Relaxed structures: SrMg5Y4

One point defect at a time was put into SrMg5Y4: Mg vacancy (site 1 of 3); Mg vacancy (site 2 of 3); Mg vacancy (site 3 of 3). The perfect cell has 40 atoms. Its lattice was held, and the atoms relaxed.

SrMg5Y4 (P4/mmm), relaxed in r2SCAN+rVV10:
{"group": "P4/mmm", "cell": {"a": 3.859, "c": 19.545}, "sites": [["Mg", "1d", 0.5, 0.5, 0.5], ["Mg", "2h", 0.5, 0.5, 0.1199], ["Mg", "2h", 0.5, 0.5, 0.3091], ["Sr", "1a", 0, 0, 0], ["Y", "2g", 0, 0, 0.2146], ["Y", "2g", 0, 0, 0.4047]]}

A neutral Mg vacancy (site 1 of 3) in SrMg5Y4 (P4/mmm), 40-atom cell, relaxed in r2SCAN:
{"group": "I4/mmm", "cell": {"a": 7.739, "c": 39.245}, "sites": [["Mg", "2b", 0, 0, 0.5], ["Mg", "4c", 0, 0.5, 0], ["Mg", "4e", 0, 0, 0.0977], ["Mg", "4e", 0, 0, 0.1885], ["Mg", "4e", 0, 0, 0.3101], ["Mg", "4e", 0, 0, 0.4072], ["Mg", "8g", 0, 0.5, 0.0942], ["Mg", "8g", 0, 0.5, 0.1893], ["Sr", "8f", 0.25, 0.25, 0.25], ["Y", "16m", 0.2457, 0.2457, 0.0466], ["Y", "16m", 0.2469, 0.2469, 0.3584]]}

A neutral Mg vacancy (site 1 of 3) in SrMg5Y4 (P4/mmm), 40-atom cell, relaxed in PBEsol:
{"group": "I4/mmm", "cell": {"a": 7.615, "c": 38.777}, "sites": [["Mg", "2a", 0, 0, 0], ["Mg", "4c", 0, 0.5, 0], ["Mg", "4e", 0, 0, 0.0924], ["Mg", "4e", 0, 0, 0.1901], ["Mg", "4e", 0, 0, 0.3114], ["Mg", "4e", 0, 0, 0.4028], ["Mg", "8g", 0, 0.5, 0.0939], ["Mg", "8g", 0, 0.5, 0.1894], ["Sr", "8f", 0.25, 0.25, 0.25], ["Y", "16m", 0.2454, 0.2454, 0.4534], ["Y", "16m", 0.2468, 0.2468, 0.141]]}

A neutral Mg vacancy (site 2 of 3) in SrMg5Y4 (P4/mmm), 40-atom cell, relaxed in r2SCAN:
{"group": "I4mm", "cell": {"a": 7.739, "c": 39.245}, "sites": [["Mg", "2a", 0, 0, 0.0958], ["Mg", "2a", 0, 0, 0.191], ["Mg", "2a", 0, 0, 0.3101], ["Mg", "2a", 0, 0, 0.4028], ["Mg", "2a", 0, 0, 0.5002], ["Mg", "2a", 0, 0, 0.5957], ["Mg", "2a", 0, 0, 0.6895], ["Mg", "2a", 0, 0, 0.9069], ["Mg", "2a", 0, 0, 0.9987], ["Mg", "4b", 0, 0.5, 0.0956], ["Mg", "4b", 0, 0.5, 0.1905], ["Mg", "4b", 0, 0.5, 0.3099], ["Mg", "4b", 0, 0.5, 0.4038], ["Mg", "4b", 0, 0.5, 0.4998], ["Sr", "8c", 0.249, 0.249, 0.7507], ["Y", "8c", 0.2478, 0.2478, 0.8568], ["Y", "8c", 0.2478, 0.2478, 0.4518], ["Y", "8c", 0.2497, 0.2497, 0.143], ["Y", "8c", 0.2497, 0.2497, 0.0476]]}

A neutral Mg vacancy (site 2 of 3) in SrMg5Y4 (P4/mmm), 40-atom cell, relaxed in PBEsol:
{"group": "I4mm", "cell": {"a": 7.615, "c": 38.777}, "sites": [["Mg", "2a", 0, 0, 0.0003], ["Mg", "2a", 0, 0, 0.0955], ["Mg", "2a", 0, 0, 0.1895], ["Mg", "2a", 0, 0, 0.407], ["Mg", "2a", 0, 0, 0.4987], ["Mg", "2a", 0, 0, 0.5953], ["Mg", "2a", 0, 0, 0.6915], ["Mg", "2a", 0, 0, 0.8101], ["Mg", "2a", 0, 0, 0.9028], ["Mg", "4b", 0, 0.5, 0.0953], ["Mg", "4b", 0, 0.5, 0.1907], ["Mg", "4b", 0, 0.5, 0.3098], ["Mg", "4b", 0, 0.5, 0.404], ["Mg", "4b", 0, 0.5, 0.4997], ["Sr", "8c", 0.2486, 0.2486, 0.2509], ["Y", "8c", 0.2471, 0.2471, 0.9518], ["Y", "8c", 0.2472, 0.2472, 0.3571], ["Y", "8c", 0.2491, 0.2491, 0.6425], ["Y", "8c", 0.2498, 0.2498, 0.5476]]}

A neutral Mg vacancy (site 3 of 3) in SrMg5Y4 (P4/mmm), 40-atom cell, relaxed in r2SCAN:
{"group": "I4mm", "cell": {"a": 7.739, "c": 39.245}, "sites": [["Mg", "2a", 0, 0, 0.0023], ["Mg", "2a", 0, 0, 0.094], ["Mg", "2a", 0, 0, 0.1899], ["Mg", "2a", 0, 0, 0.3132], ["Mg", "2a", 0, 0, 0.4043], ["Mg", "2a", 0, 0, 0.4979], ["Mg", "2a", 0, 0, 0.5953], ["Mg", "2a", 0, 0, 0.6904], ["Mg", "2a", 0, 0, 0.8074], ["Mg", "4b", 0, 0.5, 0.0949], ["Mg", "4b", 0, 0.5, 0.1898], ["Mg", "4b", 0, 0.5, 0.3114], ["Mg", "4b", 0, 0.5, 0.4048], ["Mg", "4b", 0, 0.5, 0.4991], ["Sr", "8c", 0.2487, 0.2487, 0.2504], ["Y", "8c", 0.242, 0.242, 0.8588], ["Y", "8c", 0.2457, 0.2457, 0.9516], ["Y", "8c", 0.248, 0.248, 0.547], ["Y", "8c", 0.2493, 0.2493, 0.1423]]}

A neutral Mg vacancy (site 3 of 3) in SrMg5Y4 (P4/mmm), 40-atom cell, relaxed in PBEsol:
{"group": "I4mm", "cell": {"a": 7.615, "c": 38.777}, "sites": [["Mg", "2a", 0, 0, 0.095], ["Mg", "2a", 0, 0, 0.1904], ["Mg", "2a", 0, 0, 0.3075], ["Mg", "2a", 0, 0, 0.5022], ["Mg", "2a", 0, 0, 0.5938], ["Mg", "2a", 0, 0, 0.6898], ["Mg", "2a", 0, 0, 0.8132], ["Mg", "2a", 0, 0, 0.9046], ["Mg", "2a", 0, 0, 0.9978], ["Mg", "4b", 0, 0.5, 0.0946], ["Mg", "4b", 0, 0.5, 0.1899], ["Mg", "4b", 0, 0.5, 0.3113], ["Mg", "4b", 0, 0.5, 0.4051], ["Mg", "4b", 0, 0.5, 0.4992], ["Sr", "8c", 0.2488, 0.2488, 0.7504], ["Y", "8c", 0.2424, 0.2424, 0.3593], ["Y", "8c", 0.2457, 0.2457, 0.4517], ["Y", "8c", 0.2474, 0.2474, 0.047], ["Y", "8c", 0.2497, 0.2497, 0.6417]]}

A neutral Mg vacancy (site 3 of 3) in SrMg5Y4 (P4/mmm), 40-atom cell, relaxed in r2SCAN+rVV10:
{"group": "I4mm", "cell": {"a": 7.717, "c": 39.09}, "sites": [["Mg", "2a", 0, 0, 0.0953], ["Mg", "2a", 0, 0, 0.1906], ["Mg", "2a", 0, 0, 0.3072], ["Mg", "2a", 0, 0, 0.5023], ["Mg", "2a", 0, 0, 0.5941], ["Mg", "2a", 0, 0, 0.69], ["Mg", "2a", 0, 0, 0.8131], ["Mg", "2a", 0, 0, 0.9043], ["Mg", "2a", 0, 0, 0.9978], ["Mg", "4b", 0, 0.5, 0.0949], ["Mg", "4b", 0, 0.5, 0.19], ["Mg", "4b", 0, 0.5, 0.3112], ["Mg", "4b", 0, 0.5, 0.4048], ["Mg", "4b", 0, 0.5, 0.4991], ["Sr", "8c", 0.2486, 0.2486, 0.7504], ["Y", "8c", 0.2416, 0.2416, 0.3588], ["Y", "8c", 0.2452, 0.2452, 0.4515], ["Y", "8c", 0.2478, 0.2478, 0.047], ["Y", "8c", 0.2494, 0.2494, 0.6424]]}
